Relaxed structures: MgZnO2

In MgZnO2, every Mg atom was replaced by Cu, Cd or Sn. Each began in the structure of MgZnO2, and the atoms and the lattice relaxed within its symmetry.

CuZnO2 (P4/mmm), unstable to distortion according to a learned potential, relaxed in PBE (VASP):
{"group": "P4/mmm", "cell": {"a": 3.035, "c": 4.296}, "sites": [["Cu", "1a", 0, 0, 0], ["O", "1b", 0, 0, 0.5], ["O", "1c", 0.5, 0.5, 0], ["Zn", "1d", 0.5, 0.5, 0.5]]}

SnZnO2 (P4/mmm), unstable to distortion according to a learned potential, relaxed in PBE (VASP):
{"group": "P4/mmm", "cell": {"a": 3.415, "c": 4.727}, "sites": [["O", "1b", 0, 0, 0.5], ["O", "1c", 0.5, 0.5, 0], ["Sn", "1a", 0, 0, 0], ["Zn", "1d", 0.5, 0.5, 0.5]]}

CdZnO2 (P4/mmm), held on the lattice of MgZnO2, relaxed in PBE (VASP):
{"group": "P4/mmm", "cell": {"a": 3.04, "c": 4.29}, "sites": [["Cd", "1a", 0, 0, 0], ["O", "1b", 0, 0, 0.5], ["O", "1c", 0.5, 0.5, 0], ["Zn", "1d", 0.5, 0.5, 0.5]]}
